Relaxed structures: RuFeS4

Biaxial strain was applied to RuFeS4 in the (010) plane. Positive strain is tensile. Indices refer to the conventional cell of the ordered crystal (P2/m). The atoms and the rest of the lattice relaxed, so that the only stress is the imposed one.

RuFeS4 (P2/m), relaxed in PBEsol (VASP):
{"group": "P2/m", "cell": {"a": 4.456, "b": 3.454, "c": 5.478, "beta": 90.05}, "sites": [["Fe", "1a", 0, 0, 0], ["Ru", "1h", 0.5, 0.5, 0.5], ["S", "2m", 0.1945, 0, 0.6291], ["S", "2n", 0.2891, 0.5, 0.1155]]}

RuFeS4 (P2/m), +0.5% biaxial strain in the (010) plane, relaxed in PBEsol (VASP):
{"group": "P2/m", "cell": {"a": 4.478, "b": 3.443, "c": 5.505, "beta": 90.05}, "sites": [["Fe", "1a", 0, 0, 0], ["Ru", "1h", 0.5, 0.5, 0.5], ["S", "2m", 0.1942, 0, 0.6292], ["S", "2n", 0.2894, 0.5, 0.1159]]}

RuFeS4 (P2/m), +1% biaxial strain in the (010) plane, relaxed in PBEsol (VASP):
{"group": "P2/m", "cell": {"a": 4.5, "b": 3.432, "c": 5.532, "beta": 90.05}, "sites": [["Fe", "1a", 0, 0, 0], ["Ru", "1h", 0.5, 0.5, 0.5], ["S", "2m", 0.1938, 0, 0.6293], ["S", "2n", 0.2897, 0.5, 0.1163]]}

RuFeS4 (P2/m), +1.5% biaxial strain in the (010) plane, relaxed in PBEsol (VASP):
{"group": "P2/m", "cell": {"a": 4.523, "b": 3.421, "c": 5.56, "beta": 90.05}, "sites": [["Fe", "1a", 0, 0, 0], ["Ru", "1h", 0.5, 0.5, 0.5], ["S", "2m", 0.1935, 0, 0.6294], ["S", "2n", 0.29, 0.5, 0.1166]]}

RuFeS4 (P2/m), +1.5% biaxial strain in the (010) plane, other dimensions held, relaxed in PBEsol (VASP):
{"group": "P2/m", "cell": {"a": 4.523, "b": 3.454, "c": 5.56, "beta": 90.05}, "sites": [["Fe", "1a", 0, 0, 0], ["Ru", "1h", 0.5, 0.5, 0.5], ["S", "2m", 0.1949, 0, 0.6292], ["S", "2n", 0.2891, 0.5, 0.1166]]}
